Computed properties of HfZnIn (P63/mmc)

HfZnIn was built from HfPdIn (P63/mmc) by replacing Pd by Zn.

How was it computed?
Structure relaxed by r2SCAN in our DFT code. Relaxed separately: PBEsol (our DFT code).

Computing times, on virtual CPUs of a shared AMD EPYC server
Method | k-points | One run
r2SCAN (our DFT code) | 9×9×6 | 47 s on 1 CPU
PBEsol (our DFT code) | 9×9×6 | 37 s on 1 CPU
r2SCAN-L (VASP) | 9×9×6 | not given
r2SCAN+SOC (our DFT code) | 9×9×6 | 65 s on 2 CPUs
HSE06 (our DFT code) | 7×7×5 | 58 s on 4 CPUs
HISS (our DFT code) | 7×7×5 | 61 s on 4 CPUs
One run is the wall time to compute the 6-atom cell from scratch, at fixed geometry with those k-points, plus any analysis of its bands, orbitals and charges, which differs between methods.

The plasma energy is the unscreened one, from the bands' slopes on the Fermi surface, which was sampled on a fine grid of its own, and not on the k-mesh. It is not the plasmon's energy, which is shifted by transitions between bands. Among metals that have been measured, Drude fits to optical data mostly come within 10% of such values for simple and noble metals. They are up to about 40% lower for transition metals and their compounds, and lower still for strongly correlated ones. The mean over directions is a root mean square, and can be far from the value in any one direction: here the values in the basal plane and along c differ by a factor of up to 2.1. Spin-orbit coupling can matter with Hf: in tests on metals with 5d elements, it lowered the plasma energy by 5% typically and 17% at most. The resistivity is only the part that phonons cause in a perfect, ordered crystal, by the Boltzmann equation with harmonic phonons and no thermal expansion. In tests, half of 74 compounds measured 1.1 to 2 times r2SCAN's value, or 1.2 to 2.1 times PBEsol's, in part from their defects. A quarter measured more, carbides often several times as much, and a few about a third less than was computed. Spin-orbit coupling is left out, and can matter with Hf: in tests with Ta, W, Re, Ir and Pt, leaving it out put the resistivity 4 to 36% low. The mean over directions is the inverse of the mean conductivity, and is near a polycrystal's value.

Where are the atoms?
data_HfZnIn
_symmetry_space_group_name_H-M 'P63/mmc'
_symmetry_Int_Tables_number 194
_cell_length_a 4.548
_cell_length_b 4.548
_cell_length_c 6.353
_cell_angle_alpha 90
_cell_angle_beta 90
_cell_angle_gamma 120
loop_
_atom_site_label
_atom_site_fract_x
_atom_site_fract_y
_atom_site_fract_z
Zn1 0.3333 0.6667 0.25
In1 0.6667 0.3333 0.25
Hf1 0 0 0

What is known of its stability?
At 0 K, r2SCAN finds no imaginary vibration in a supercell of 108 atoms, though the machine-learned potential MACE-MPA-0 finds it unstable, with imaginary vibration at the zone centre (down to 59i cm⁻¹).

What does the calculation predict?
Property | Method and value
Formation energy (eV/atom) | r2SCAN gives −0.217, PBEsol gives −0.192
Volume per atom (Å³) | r2SCAN gives 18.96, PBEsol gives 18.58
Resistivity from phonons at 300 K (mean over directions), in μΩ cm | r2SCAN gives 26.9, PBEsol gives 27.0
Drude plasma energy (mean over directions), in eV | r2SCAN gives 3.92, PBEsol gives 3.81

It has no band gap in r2SCAN, and the states at the Fermi level are mainly Hf d. It has none in HSE06 or HISS either.